Relaxed structures from a DFT study of interstitial Si in MgF2 (P42/mnm)

They can include metastable forms and reference structures, such as a clean host or a free molecule. Learned potentials proposed many of the starting structures, and made any amorphous part.

A periodic cell (F52Mg26Si, charge -4), relaxed in r2SCAN:
79
Lattice="9.2388 0 -3.0447 0 4.6194 -9.1341 4.6194 9.2388 0" pbc="T T T"
Mg 11.545 11.561 -10.81
Mg 6.882 6.993 -10.736
F 10.257 8.248 -10.696
F 10.14 12.988 -10.72
F 8.374 5.604 -10.634
F 8.413 10.098 -10.623
F 10.564 10.793 -9.388
F 12.362 12.621 -9.355
F 7.594 8.011 -9.27
F 6.053 6.011 -9.188
F 6.005 10.579 -9.16
Mg 0.051 4.611 -9.05
Mg 4.725 4.555 -9.124
Mg 9.23 4.627 -9.124
F 1.503 5.93 -9.125
F 3.285 7.694 -9.13
Mg 4.627 9.142 -9.072
F 7.902 12.391 -9.105
Mg 9.51 9.126 -8.996
F 9.544 7.364 -8.149
Mg 11.761 11.522 -7.761
F 5.675 3.674 -7.679
Mg 2.432 6.763 -7.665
Mg 11.465 6.845 -7.748
F 8.359 10.082 -7.699
F 3.812 5.339 -7.622
F 8.193 5.372 -7.6
Mg 7.026 6.979 -7.646
F 5.506 8.237 -7.604
F 3.702 10.126 -7.6
Mg 6.949 11.445 -7.643
F 5.452 12.796 -7.608
Si 11.548 9.223 -6.842
F 1.562 5.727 -6.307
F 3.398 7.581 -6.281
F 6.25 10.302 -6.286
F 2.972 3.197 -6.101
F 7.809 3.265 -6.059
Mg 9.217 4.628 -6.05
F 10.674 5.936 -6.084
F 6.062 5.963 -6.089
F 7.845 7.848 -6.063
Mg 4.704 4.279 -6.008
Mg 9.195 9.425 -5.979
Mg 4.457 9.228 -5.915
F 5.149 2.154 -5.694
F 4.491 11.017 -5.004
Mg 11.542 7.129 -4.776
Mg 6.876 2.136 -4.717
F 3.631 5.377 -4.703
Mg 1.988 2.174 -4.618
Mg 6.936 6.898 -4.565
F 10.141 3.67 -4.542
F 0.953 3.87 -4.521
F 8.37 5.544 -4.542
F 5.607 8.337 -4.522
F 9.901 8.208 -4.362
F 8.081 10.062 -4.421
F 8.518 1.046 -4.312
F 5.661 3.938 -4.311
F 5.982 1.376 -3.057
F 3.139 3.19 -3.091
F 7.859 3.222 -3.052
F 10.61 6.028 -3.103
F 12.466 7.876 -3.124
Mg 9.264 4.595 -3.008
Mg 4.48 4.852 -2.985
F 6.198 5.952 -2.978
F 7.787 7.832 -2.956
Mg 9.134 9.264 -2.999
F 1.37 1.301 -2.918
Mg 4.617 9.007 -2.89
F 4.013 6.967 -2.754
F 5.419 3.702 -1.566
F 3.719 0.896 -1.451
Mg 2.322 2.306 -1.542
Mg 7.009 6.842 -1.476
F 3.486 5.278 -1.283
F 5.67 8.313 -1.345

A periodic cell (F52Mg26Si, charge -4), relaxed in r2SCAN:
79
Lattice="9.2388 0 -3.0447 0 4.6194 -9.1341 4.6194 9.2388 0" pbc="T T T"
Mg 9.359 5.115 -12.05
F 9.655 7.01 -11.71
F 8.272 10.124 -10.767
Mg 11.582 11.453 -10.659
Mg 6.783 6.93 -10.607
F 10.171 12.922 -10.595
F 8.114 5.513 -10.469
F 10.272 8.669 -10.314
F 2.001 5.549 -9.359
Si 4.285 11.968 -9.214
Mg 4.453 4.597 -9.142
Mg 9.143 4.592 -9.095
F 5.887 6.016 -9.079
F 10.366 6.222 -9.073
F 3.134 7.821 -9.119
F 7.787 7.777 -9.089
Mg 4.472 9.396 -9.094
Mg 8.987 9.41 -9.065
F 6.547 10.027 -9.056
F 7.841 12.318 -9.114
F 10.449 10.787 -9.032
F 12.445 12.388 -8.971
Mg 6.587 11.578 -7.703
F 5.477 3.737 -7.589
F 8.203 5.467 -7.561
Mg 6.828 6.898 -7.582
Mg 11.402 6.924 -7.626
Mg 2.147 6.984 -7.615
F 10.079 8.412 -7.592
Mg 11.47 11.5 -7.569
F 3.688 5.564 -7.548
F 5.418 8.255 -7.548
F 12.871 10.051 -7.513
F 8.289 10.195 -7.408
F 3.368 9.786 -7.322
F 1.355 4.137 -7.181
F 7.766 3.212 -6.105
Mg 4.51 4.583 -6.097
Mg 9.196 4.573 -6.077
F 10.444 6.083 -6.135
F 7.816 7.755 -6.094
F 5.882 10.595 -6.07
F 3.271 3.074 -6.037
F 5.963 5.971 -6.039
F 3.221 7.639 -6.024
Mg 4.526 9.117 -5.998
Mg 9.204 9.197 -6.049
F 10.591 10.638 -6.025
F 10.165 3.658 -4.66
F 8.414 1.121 -4.611
Mg 2.258 2.221 -4.627
Mg 6.894 2.333 -4.558
F 5.471 3.688 -4.616
F 8.242 5.339 -4.579
F 3.548 5.421 -4.587
Mg 11.578 6.791 -4.585
F 5.52 8.242 -4.609
F 10.261 8.335 -4.648
F 0.902 3.733 -4.535
Mg 6.947 6.851 -4.511
F 8.27 10.002 -4.535
F 8.197 7.566 -3.271
F 3.295 3.001 -3.192
F 3.161 7.776 -3.197
F 6.034 1.342 -3.088
F 1.286 1.488 -3.122
Mg 4.536 4.526 -3.087
F 5.947 5.901 -3.099
F 10.508 5.931 -3.083
Mg 9.327 9.084 -3.071
F 7.519 3.345 -3.003
Mg 9.265 4.403 -2.955
Mg 4.628 9.087 -2.897
F 6.274 8.471 -2.211
F 3.233 5.051 -1.82
F 3.909 0.94 -1.67
Mg 2.379 2.252 -1.6
F 5.351 3.647 -1.494
Mg 6.651 6.795 -1.405

A periodic cell (F52Mg26Si, charge +3, atomic moments summing to 0.7 μB), relaxed in r2SCAN:
79
Lattice="9.2388 0 -3.0447 0 4.6194 -9.1341 4.6194 9.2388 0" pbc="T T T"
Mg 6.917 6.99 -10.713
F 10.075 8.25 -10.707
Mg 11.545 11.587 -10.675
F 8.373 5.598 -10.636
F 8.373 10.217 -10.591
F 10.079 12.913 -10.63
Mg 4.702 4.725 -9.166
F 10.658 5.931 -9.151
F 6.119 6.024 -9.189
Mg 4.399 9.209 -9.214
Mg 9.454 9.241 -9.197
F 12.467 12.522 -9.171
Mg 9.186 4.674 -9.077
F 1.406 5.906 -9.121
F 3.128 7.804 -9.128
F 6.077 10.489 -9.124
F 10.779 10.621 -9.139
F 7.707 8.08 -8.952
F 7.694 12.608 -8.971
F 0.973 3.695 -7.621
F 5.506 3.737 -7.641
F 3.762 5.565 -7.623
F 8.41 5.559 -7.562
Mg 6.931 6.713 -7.617
Mg 2.255 6.881 -7.625
F 5.421 8.261 -7.623
F 10.13 8.267 -7.624
Mg 6.928 9.388 -7.626
F 3.758 10.184 -7.627
F 12.99 10.22 -7.581
F 8.596 10.273 -7.633
Mg 11.597 11.611 -7.613
Si 6.945 12.014 -7.631
F 3.086 3.36 -6.296
F 7.708 8.086 -6.295
F 7.809 3.323 -6.099
Mg 9.297 4.588 -6.061
Mg 4.708 4.708 -6.09
F 6.087 6.033 -6.065
F 10.672 5.97 -6.088
F 3.098 7.833 -6.106
F 6.085 10.489 -6.13
F 10.724 10.663 -6.111
Mg 4.402 9.216 -6.034
Mg 9.466 9.234 -6.047
F 8.323 0.971 -4.63
Mg 6.933 2.368 -4.588
F 0.911 3.625 -4.627
F 5.435 3.649 -4.623
F 3.706 5.503 -4.615
F 8.386 5.641 -4.598
Mg 2.3 6.865 -4.561
Mg 11.542 6.919 -4.57
Mg 6.939 6.981 -4.57
F 5.474 8.311 -4.62
F 8.369 10.175 -4.649
Mg 2.259 2.204 -4.468
F 10.109 3.657 -4.547
F 10.111 8.27 -4.523
Mg 9.105 0.099 -3.126
F 6.049 1.389 -3.062
F 7.782 3.312 -3.054
Mg 4.584 4.58 -3.082
Mg 9.227 4.662 -3.071
F 6.021 5.959 -3.125
F 3.163 7.862 -3.063
F 1.417 1.288 -3.003
F 3.167 3.194 -3.045
F 10.696 5.976 -3.028
F 7.773 7.891 -3.037
F 12.448 7.877 -3.036
Mg 4.596 9.194 -3.042
Mg 9.229 9.259 -3.038
F 3.72 5.568 -1.582
Mg 6.856 6.851 -1.637
F 3.723 0.924 -1.506
Mg 2.261 2.263 -1.506
F 5.472 3.705 -1.5
F 5.476 8.247 -1.465

A periodic cell (F128Mg64Si, charge +2), relaxed in r2SCAN:
193
Lattice="-9.2388 -9.2388 0 9.2388 -9.2388 0 0 -9.2388 12.1788" pbc="T T T"
Mg 0.001 -18.475 0.011
F -1.412 -15.236 0.032
F 3.218 -15.247 0.001
Mg -4.61 -13.855 0.007
Mg -0.021 -13.845 0.007
F 1.39 -12.473 0.003
F -1.44 -10.581 0.027
F 3.195 -10.624 0.006
F 7.833 -10.627 0.002
Mg 4.614 -9.24 0.026
F 6.029 -7.853 0.03
F 1.41 -7.839 0.023
F -1.44 -6.031 0.025
F 3.208 -5.99 0.003
F -3.194 -3.256 0.026
F 1.394 -3.256 0.003
Mg -2.369 -7.039 1.427
F -0.895 -17.552 1.538
Mg -2.31 -16.167 1.545
Mg 2.29 -16.151 1.504
F -3.715 -14.769 1.534
F 0.903 -14.764 1.523
F -5.508 -12.922 1.526
F 3.707 -12.934 1.452
Mg -6.941 -11.557 1.486
Mg 2.311 -11.554 1.499
Mg -2.346 -11.539 1.492
Mg 6.938 -11.525 1.52
F -3.841 -10.263 1.479
F -8.339 -10.163 1.529
F 0.883 -10.203 1.49
F 5.517 -10.16 1.54
F -5.565 -8.316 1.45
F 3.727 -8.306 1.535
Mg 2.339 -6.905 1.515
F -0.895 -3.695 1.537
F -0.888 -12.872 1.568
F -0.829 -8.27 1.59
F -3.718 -5.588 1.581
F 0.856 -5.56 1.563
F -3.186 -8.207 2.815
Mg -4.805 -9.281 2.934
Mg 0.007 -18.468 3.049
F 1.45 -17.091 3.049
Mg -4.618 -13.858 3.04
Mg 0.026 -13.872 3.042
Mg 4.544 -13.752 2.961
F -7.78 -12.459 3.047
F -3.189 -12.47 3.021
F 1.447 -12.488 3.043
F 6.019 -12.45 3.043
F -6.095 -10.642 3.045
F 3.211 -10.64 3.037
F 7.837 -10.623 3.048
Mg 0.201 -9.274 3.01
Mg 4.622 -9.225 3.05
F 1.507 -7.857 3.04
Mg 0.08 -4.512 3.033
F -3.21 -17.074 3.065
F -1.4 -15.229 3.057
F 3.26 -15.248 3.061
F 3.204 -5.969 3.056
F -1.54 -10.42 3.221
F -1.544 -5.746 3.196
F 0.901 -19.398 4.573
F 3.774 -17.559 4.572
F -0.883 -17.546 4.573
Mg -2.299 -16.158 4.574
Mg 2.316 -16.168 4.573
F 0.927 -14.779 4.573
F -3.692 -14.733 4.574
F 5.645 -14.505 4.571
F 3.731 -12.957 4.572
F -5.479 -12.896 4.573
F -0.846 -12.929 4.573
F 8.376 -12.878 4.57
Mg -2.335 -11.744 4.572
Mg 2.351 -11.577 4.573
Mg -6.936 -11.547 4.573
Mg 6.931 -11.493 4.572
F -3.786 -10.19 4.572
F 0.951 -10.241 4.574
F 5.506 -10.155 4.573
Mg -2.378 -8.886 4.569
F -0.565 -8.349 4.573
F 3.731 -8.309 4.574
Mg 2.349 -6.908 4.572
Si -2.328 -6.379 4.57
F 0.849 -5.547 4.569
F 7.698 -14.986 5.94
F -1.539 -10.423 5.923
Mg 0.08 -22.991 6.106
F -1.399 -19.862 6.097
F 3.145 -19.884 6.103
Mg -4.615 -18.464 6.096
Mg 0.009 -18.465 6.098
F -3.208 -17.073 6.084
F 1.452 -17.09 6.096
F -6.038 -15.208 6.09
F -1.396 -15.229 6.09
F 3.264 -15.249 6.081
Mg -4.62 -13.858 6.106
Mg 0.028 -13.871 6.103
F -7.783 -12.459 6.098
F -3.191 -12.47 6.125
F 1.451 -12.488 6.104
F 6.02 -12.449 6.101
F 3.216 -10.643 6.109
Mg 0.2 -9.276 6.136
F 1.504 -7.856 6.104
Mg 4.434 -18.522 6.21
Mg 4.546 -13.752 6.182
F -3.186 -8.206 6.324
F -0.897 -22.175 7.605
Mg -2.3 -20.763 7.625
F -3.718 -19.395 7.607
F 0.902 -19.398 7.617
F -5.513 -17.546 7.61
F -0.891 -17.547 7.609
Mg -2.308 -16.163 7.602
Mg 2.295 -16.151 7.64
Mg -6.903 -16.147 7.629
F -8.386 -14.801 7.579
F -3.716 -14.769 7.613
F 0.908 -14.762 7.621
F 5.526 -14.828 7.561
F -5.514 -12.925 7.62
F -0.886 -12.872 7.578
Mg 2.318 -11.556 7.647
F -0.834 -8.279 7.558
Mg 2.295 -20.797 7.66
F 3.677 -17.557 7.694
Mg 6.868 -16.285 7.718
F 3.713 -12.935 7.692
Mg -2.346 -11.542 7.655
F -3.839 -10.263 7.666
F 0.888 -10.204 7.655
Mg -0.025 -23.114 9.148
F -3.191 -21.731 9.119
F 1.388 -21.733 9.142
F -1.401 -19.864 9.142
Mg -4.623 -18.475 9.121
Mg 0.004 -18.47 9.135
F -7.832 -17.08 9.121
F -3.208 -17.087 9.117
F 1.398 -17.072 9.148
F 7.798 -15.277 9.12
F -6.036 -15.231 9.142
F -1.41 -15.23 9.115
F 3.226 -15.249 9.144
Mg -4.615 -13.856 9.138
Mg -0.014 -13.844 9.137
F 1.398 -12.474 9.143
F -1.438 -10.587 9.12
F 3.202 -10.625 9.141
F 3.172 -19.876 9.166
Mg 4.581 -18.515 9.207
F 6.012 -17.146 9.211
Mg 4.644 -13.875 9.176
F -3.193 -12.486 9.16
Mg 0.006 -9.225 9.165
Mg -2.309 -20.784 10.648
F -3.73 -19.418 10.628
F -5.537 -17.559 10.631
Mg -2.306 -16.168 10.616
F 0.876 -24.026 10.661
F -0.916 -22.182 10.661
F 3.72 -22.179 10.656
Mg 2.29 -20.802 10.671
F 0.888 -19.399 10.664
F 5.503 -19.425 10.695
F 3.701 -17.562 10.694
F -0.896 -17.54 10.659
F 8.34 -17.548 10.666
Mg -6.94 -16.166 10.657
Mg 2.304 -16.164 10.668
Mg 6.932 -16.173 10.71
F -3.711 -14.79 10.653
F 0.882 -14.783 10.661
F 5.533 -14.789 10.672
F -0.911 -12.94 10.661
F 3.728 -12.938 10.667
Mg 2.296 -11.563 10.654
Mg -2.311 -11.548 10.676
F 0.891 -10.162 10.662
Mg -4.656 -18.511 12.117
F -3.224 -17.141 12.114
Mg -4.601 -13.874 12.148
F 1.392 -26.312 12.176
F -3.19 -21.721 12.164
F -6.064 -19.872 12.159
Mg 0.005 -18.458 12.161
Mg -0.021 -13.874 12.175

A periodic cell (F128Mg64Si, charge +4), relaxed in r2SCAN:
193
Lattice="-9.2388 -9.2388 0 9.2388 -9.2388 0 0 -9.2388 12.1788" pbc="T T T"
F 1.345 -12.429 0.001
F -6.016 -10.636 -0.001
F 3.193 -10.639 0.001
Mg 4.623 -9.293 -0.001
Mg 8.232 -8.897 0.008
F 6.377 -8.047 0.001
F 3.226 -6.027 0
F -7.967 -9.963 1.181
F -6.023 -8.512 1.196
F -1.21 -8.48 1.328
F -3.706 -14.781 1.514
F 0.848 -14.741 1.519
F -5.479 -13.002 1.514
F -0.954 -13.015 1.53
F 3.639 -12.971 1.522
Mg 6.916 -11.611 1.54
Mg 2.286 -11.542 1.53
F -3.62 -10.132 1.506
F 0.869 -10.138 1.529
F 5.586 -10.142 1.511
F 3.767 -8.307 1.48
Mg 2.324 -6.93 1.522
Mg -2.362 -6.764 1.534
F 0.95 -5.483 1.521
F -3.747 -5.425 1.525
F -0.903 -3.732 1.511
Mg -2.312 -16.07 1.632
Mg 2.291 -15.935 1.642
Mg -6.907 -11.785 1.611
Mg -2.351 -11.713 1.603
F -0.875 -17.474 1.724
F -3.323 -7.807 2.942
F 1.425 -17.054 3.029
F 1.374 -12.449 3.032
F -6.021 -10.663 2.965
F -1.43 -10.693 3.027
F 3.224 -10.635 3.015
F 7.941 -10.631 2.975
Mg -0.056 -9.27 3.039
Mg 4.628 -9.239 3.04
F 1.319 -7.837 2.976
F -1.392 -6.052 3.03
F 3.214 -6.044 3.032
F -3.217 -17.057 3.061
F 3.278 -15.263 3.098
F -1.41 -15.219 3.121
Mg -4.63 -13.915 3.092
Mg -0.01 -13.833 3.101
Mg 4.612 -13.787 3.076
F -3.265 -12.498 3.1
F -7.905 -12.42 3.084
F 6.021 -12.425 3.055
Mg -4.557 -9.336 3.081
Mg -0.016 -4.642 3.062
Mg -0.022 -18.39 3.206
F 3.699 -17.622 4.511
F 5.525 -14.748 4.543
F 8.32 -12.953 4.549
F -5.561 -12.949 4.549
F 0.894 -10.143 4.525
F 5.563 -10.127 4.544
F -0.98 -8.354 4.504
F 3.687 -8.345 4.54
Mg 2.288 -6.951 4.539
Mg -2.355 -6.929 4.548
F 0.917 -5.534 4.549
F 0.94 -19.346 4.584
Mg -2.34 -16.154 4.633
Mg 2.334 -16.179 4.63
F -3.726 -14.774 4.595
F 0.931 -14.78 4.567
F -0.915 -12.951 4.596
F 3.682 -12.933 4.572
Mg -2.308 -11.576 4.615
Mg -6.933 -11.541 4.615
Mg 2.297 -11.534 4.552
Mg 6.952 -11.533 4.562
F -3.696 -10.175 4.587
F -0.933 -17.54 4.664
F 5.978 -17.074 6.048
Mg -0.01 -9.238 6.021
F -1.403 -6.026 6.039
F 1.38 -21.684 6.101
F -1.379 -19.878 6.08
F 3.22 -19.871 6.101
Mg 4.613 -18.483 6.11
F -3.261 -17.076 6.125
F 1.393 -17.089 6.119
F -6.011 -15.28 6.057
F -1.406 -15.262 6.131
F 3.232 -15.278 6.12
Mg 0.003 -13.869 6.104
Mg -4.639 -13.848 6.097
Mg 4.605 -13.847 6.077
F -3.236 -12.453 6.116
F 6.01 -12.454 6.055
F 1.381 -12.447 6.072
F -1.381 -10.642 6.098
F 3.216 -10.631 6.069
Mg 4.608 -9.246 6.064
F 1.39 -7.854 6.059
Mg 0.003 -4.633 6.07
Mg -0.009 -18.472 6.158
Mg -6.909 -16.185 7.545
Mg 6.906 -16.156 7.54
F -0.929 -8.304 7.518
F -0.916 -22.19 7.58
Mg -2.311 -20.815 7.559
Mg 2.297 -20.769 7.623
F -3.701 -19.42 7.58
F 3.691 -17.583 7.634
Mg -2.353 -16.168 7.624
Mg 2.292 -16.188 7.64
F -8.311 -14.784 7.606
F -3.716 -14.751 7.627
F 0.919 -14.773 7.624
F 5.522 -14.773 7.578
F -0.918 -12.951 7.623
F -5.56 -12.932 7.602
F 3.683 -12.949 7.623
Mg -2.289 -11.536 7.611
Mg 2.308 -11.541 7.556
F -3.675 -10.128 7.629
F 0.941 -10.109 7.592
F 0.897 -19.379 7.656
F -5.544 -17.627 7.662
F -0.971 -17.588 7.677
Mg -0.017 -9.158 8.972
Mg -0.007 -23.076 9.074
F -3.262 -21.736 9.075
F 1.376 -21.687 9.143
F -1.438 -19.92 9.144
Mg -4.557 -18.579 9.089
Mg -0.046 -18.511 9.145
Mg 4.631 -18.477 9.135
F -7.815 -17.055 9.148
F 6.026 -17.058 9.111
F -5.96 -15.267 9.074
F -1.395 -15.284 9.14
F 3.22 -15.285 9.144
F 7.836 -15.225 9.056
Mg -0.015 -13.878 9.11
Mg 4.613 -13.915 9.081
Mg -4.627 -13.792 9.095
F -3.22 -12.427 9.12
F 1.337 -12.422 9.085
F 3.223 -19.873 9.163
F 1.326 -17.08 9.203
F -3.324 -17.048 9.222
F 3.223 -10.672 9.205
F -1.3 -10.632 9.197
F 8.369 -17.482 10.456
Mg 6.932 -16.075 10.543
Mg -6.947 -15.936 10.532
F -0.951 -22.249 10.64
F 3.637 -22.211 10.65
Mg -2.35 -20.95 10.57
Mg 2.286 -20.781 10.65
Mg -2.362 -16.006 10.633
F -3.752 -14.671 10.646
Mg 2.333 -11.79 10.558
Mg -2.322 -11.609 10.631
F 0.851 -23.98 10.657
F -3.617 -19.368 10.666
F 0.87 -19.384 10.653
F 5.588 -19.378 10.665
F 3.77 -17.545 10.695
Mg 2.326 -16.168 10.655
F 5.537 -14.783 10.661
F 0.956 -14.718 10.651
F -0.899 -12.966 10.662
F 3.761 -13.006 10.659
F -1.203 -17.719 10.839
F -6.015 -17.752 10.975
F 1.285 -9.967 10.975
F 1.249 -26.371 12.167
F -1.357 -24.586 12.177
F 3.144 -24.524 12.177
Mg -0.035 -23.065 12.176
Mg 4.573 -23.041 12.175
F -3.237 -21.722 12.175
F 5.994 -21.681 12.174
F -1.45 -19.951 12.176
Si -6.953 -18.487 12.171
Mg -2.762 -18.538 12.177
Mg 0.125 -18.498 12.177
F 1.37 -17.042 12.177
F -3.381 -16.804 12.172
F -1.379 -15.251 12.172
Mg 0.015 -13.871 12.175
Mg 4.636 -13.918 12.176
F 1.436 -12.443 12.175
F -1.375 -10.71 12.177

A periodic cell (F128Mg64Si), relaxed in r2SCAN:
193
Lattice="-9.2388 -9.2388 0 9.2388 -9.2388 0 0 -9.2388 12.1788" pbc="T T T"
Mg -4.6 -13.874 0.006
F 3.234 -10.683 0.001
Mg 4.622 -9.259 0
Mg 9.136 -9.262 0.014
F 1.407 -7.856 0.007
F -1.419 -6.019 0.022
F 3.236 -6.036 0.006
Mg 0.004 -4.628 0.001
F -3.17 -3.204 0.021
F 1.413 -3.249 0.009
Si 1.137 -16.512 1.496
Mg -2.29 -16.254 1.523
Mg 3.51 -15.861 1.512
F -3.676 -14.779 1.521
F 0.771 -14.607 1.531
F -5.508 -12.953 1.521
F 3.704 -13.041 1.517
F -0.93 -12.909 1.525
Mg -6.926 -11.56 1.521
Mg -2.295 -11.564 1.52
Mg 2.309 -11.575 1.521
Mg 6.997 -11.487 1.522
F -8.351 -10.181 1.53
F -3.651 -10.217 1.518
F 0.923 -10.17 1.522
F 5.49 -10.205 1.522
F -5.248 -8.431 1.519
F -0.892 -8.362 1.521
F 3.694 -8.368 1.521
Mg -2.268 -6.985 1.521
Mg 2.324 -6.942 1.52
F -3.895 -5.684 1.521
F 0.91 -5.556 1.521
F -0.91 -3.734 1.52
F -1.448 -18.056 1.553
Mg -0.118 -18.523 3.04
Mg -4.598 -13.874 3.035
F -7.827 -12.485 3.037
F 6.06 -12.448 3.019
F -6.006 -10.655 3.045
F 3.236 -10.686 3.042
Mg 0.019 -9.256 3.05
Mg 4.622 -9.26 3.043
F 1.408 -7.855 3.033
F -1.419 -6.02 3.018
F 3.239 -6.036 3.034
Mg 0.006 -4.628 3.041
F -3.305 -17.034 3.079
F -1.406 -15.267 3.063
Mg -0.069 -13.795 3.1
F -3.2 -12.465 3.058
F 1.397 -12.454 3.064
F 7.899 -10.789 3.121
F -1.384 -10.649 3.057
Mg -4.548 -9.336 3.085
F -3.194 -7.855 3.063
Mg 4.683 -13.732 3.152
F 3.416 -15.184 3.309
F 1.291 -17.195 3.461
F -5.521 -12.949 4.548
Mg 2.326 -6.944 4.545
F 0.859 -19.466 4.588
F -1.021 -17.647 4.595
F 3.758 -17.58 4.568
Mg -2.333 -16.18 4.574
F -3.693 -14.753 4.57
F 0.935 -14.735 4.567
F 5.621 -14.7 4.614
F 8.323 -13.011 4.586
F -0.916 -12.938 4.62
F 3.75 -12.888 4.64
Mg -6.94 -11.56 4.561
Mg -2.299 -11.553 4.58
Mg 6.953 -11.583 4.612
Mg 2.31 -11.539 4.59
F -3.679 -10.171 4.609
F 0.921 -10.15 4.572
F 5.546 -10.177 4.561
F 3.696 -8.371 4.564
F -0.896 -8.329 4.56
Mg -2.285 -6.925 4.583
F 0.919 -5.554 4.551
Mg 2.35 -16.158 4.657
F -1.384 -19.908 6.12
Mg 0.008 -18.49 6.079
Mg 4.624 -18.478 6.107
F -3.239 -17.075 6.1
F 6.025 -17.072 6.091
F -5.997 -15.266 6.054
F -1.375 -15.28 6.078
Mg -4.611 -13.852 6.067
Mg 0.02 -13.876 6.111
Mg 4.643 -13.859 6.141
F -7.819 -12.489 6.088
F -3.212 -12.456 6.09
F 1.408 -12.463 6.102
F 6.032 -12.467 6.121
F -6.018 -10.638 6.076
F -1.383 -10.635 6.084
F 3.222 -10.636 6.106
Mg 4.636 -9.259 6.08
Mg 0.01 -9.236 6.097
F 1.41 -7.846 6.061
F -1.366 -6.049 6.108
Mg 0.023 -4.644 6.088
F 1.41 -17.081 6.156
F 3.252 -15.256 6.154
F -0.892 -22.213 7.612
Mg -2.285 -20.802 7.627
Mg 2.316 -20.791 7.596
F -3.692 -19.404 7.604
F 0.918 -19.4 7.614
F -5.51 -17.58 7.593
F -0.907 -17.585 7.608
F 3.719 -17.575 7.625
Mg -6.902 -16.181 7.558
Mg -2.293 -16.179 7.598
Mg 6.941 -16.179 7.622
F -8.298 -14.782 7.598
F -3.678 -14.762 7.578
F 0.932 -14.779 7.621
F 5.55 -14.77 7.642
F -0.899 -12.964 7.614
F -5.514 -12.941 7.583
F 3.72 -12.944 7.636
Mg -2.288 -11.547 7.594
Mg 2.315 -11.549 7.626
F -3.7 -10.153 7.609
F 0.917 -10.157 7.608
F -0.906 -8.339 7.614
Mg 2.323 -16.18 7.655
F -7.817 -17.079 9.048
Mg 0.029 -23.127 9.115
F -3.21 -21.706 9.132
F 1.416 -21.712 9.122
F -1.38 -19.884 9.135
F 3.22 -19.873 9.115
Mg -4.599 -18.488 9.107
Mg 0.008 -18.481 9.125
Mg 4.632 -18.493 9.139
F -3.202 -17.078 9.123
F 6.001 -17.076 9.124
F -1.361 -15.287 9.114
F 7.861 -15.277 9.141
F -5.975 -15.249 9.056
Mg -4.586 -13.851 9.079
Mg 0.02 -13.877 9.134
F -3.204 -12.452 9.102
F 1.423 -12.493 9.129
F -1.395 -10.645 9.099
F 3.223 -10.638 9.146
Mg 0.015 -9.242 9.147
F 1.405 -17.087 9.156
F 3.23 -15.265 9.161
Mg 4.619 -13.855 9.152
Mg -6.865 -16.165 10.549
F -0.906 -22.182 10.603
F 3.758 -22.121 10.58
Mg -2.294 -20.802 10.64
Mg 2.313 -20.78 10.632
F -3.671 -19.419 10.611
F 0.92 -19.393 10.649
F -5.442 -17.572 10.633
F 8.238 -17.622 10.636
Mg -2.284 -16.166 10.636
Mg 6.907 -16.175 10.648
F 5.535 -14.76 10.649
F -3.605 -14.694 10.601
F -0.913 -12.997 10.638
Mg -2.278 -11.565 10.612
F 0.831 -10.261 10.624
F 0.936 -23.996 10.667
F 5.54 -19.412 10.658
F -0.896 -17.574 10.662
F 3.697 -17.604 10.657
Mg 2.322 -16.183 10.673
F 0.915 -14.792 10.67
F 3.714 -12.949 10.673
Mg 2.295 -11.56 10.659
F -7.855 -17.288 11.706
F -5.804 -15.184 11.896
Mg -0.067 -23.037 12.13
Mg -4.547 -18.575 12.128
F 5.95 -17.045 12.146
Mg -4.545 -13.728 12.064
F -1.352 -10.756 12.111
F -1.425 -24.485 12.161
F -3.198 -21.709 12.163
F 1.4 -21.698 12.158
F -6.007 -19.893 12.174
F -1.379 -19.895 12.164
Mg 0.019 -18.498 12.173
F -3.191 -17.092 12.159
